KH2I (Pmmn)

KH2I was derived from NaH2I (P21/m) by replacing Na by Cs, then replacing Cs by K.

How was it computed?
r2SCAN+D3(BJ): meta-GGA DFT (our DFT code), gave the structure
HSE06+D3: hybrid DFT (VASP), relaxed for itself
rVV10: plane-wave DFT (our DFT code), relaxed for itself

Computing times, on virtual CPUs of a shared AMD EPYC server
Method | k-points | One run
r2SCAN+D3(BJ) (our DFT code) | 6×5×6 | 68 s on 1 CPU
r2SCAN+D3(BJ) (GPAW) | 6×5×6 | not given
rVV10 (our DFT code) | 6×5×6 | 44 s on 1 CPU
r2SCAN (GPAW) | 6×5×6 | not given
HSE06+D3 (VASP) | 3×3×3 | not given
PBEsol0 (VASP) | 3×3×3 | not given
One run is the wall time to compute the 8-atom cell from scratch, at fixed geometry with those k-points, plus any analysis of its bands, orbitals and charges, which differs between methods. Semilocal runs correct the energies, forces and stresses of HSE06+D3 (VASP) for a coarse k-mesh, and a single run's time leaves them out.

The cell's proportions changed by 25% as it relaxed. A machine-learned potential finds that this structure, once disturbed, distorts and gains at least 9 meV per atom. Relaxed with r2SCAN+D3(BJ) (GPAW) in place of r2SCAN+D3(BJ) (our DFT code), this cell has proportions that differ by 4%, so its geometry is uncertain. Spin-orbit coupling is left out of the properties listed below, though the crystal holds I. The formation energy's elemental references include the I2 molecule. HSE06+D3 (VASP): In tests on layered crystals, this functional mostly had a layer's own lattice within 1%, but put the layers 2 to 3% too far apart. The HSE06+D3 k-mesh is coarse, which can put its gap about 0.05 eV off.

Where are the atoms?
The crystal is orthorhombic (Pmmn). Its primitive cell in extended XYZ format, in Å:
8
Lattice="4.7339 0 -0.9893 0 5.0106 0 -2.8525 0 9.9921" pbc="T T T"
H 1.236 0.88 0.006
H 0.645 4.13 8.997
H 0.645 3.386 8.997
H 1.236 1.625 0.006
K -0.601 1.253 3.035
K 2.482 3.758 5.968
I 0.114 1.253 6.458
I 1.767 3.758 2.545

What does the calculation predict?
Property | r2SCAN+D3(BJ) | HSE06+D3 | rVV10
Band gap (eV) | 5.08 | 5.34 | 4.14
Formation energy (eV/atom) | −0.916 | n/a | −0.858
Volume per atom (Å³) | 27.86 | 29.13 | 26.67
Harmonic-mean electron mass (m_e) | 0.446 | n/a | n/a

In r2SCAN+D3(BJ) the valence edge is mainly I p. In GPAW, r2SCAN+D3(BJ) gives a volume per atom of 26.62 Å³ and a harmonic-mean electron mass of 0.664 m_e. BEEF-vdW in the program VASP disagrees on the volume per atom, giving 32.15 Å³. PBEsol+D3(BJ) in the program GPAW has no result, as it relaxes the crystal to another structure.

What is known of its stability?
At 0 K, r2SCAN+D3(BJ) finds it unstable, with imaginary vibration at the zone centre (down to 190i cm⁻¹).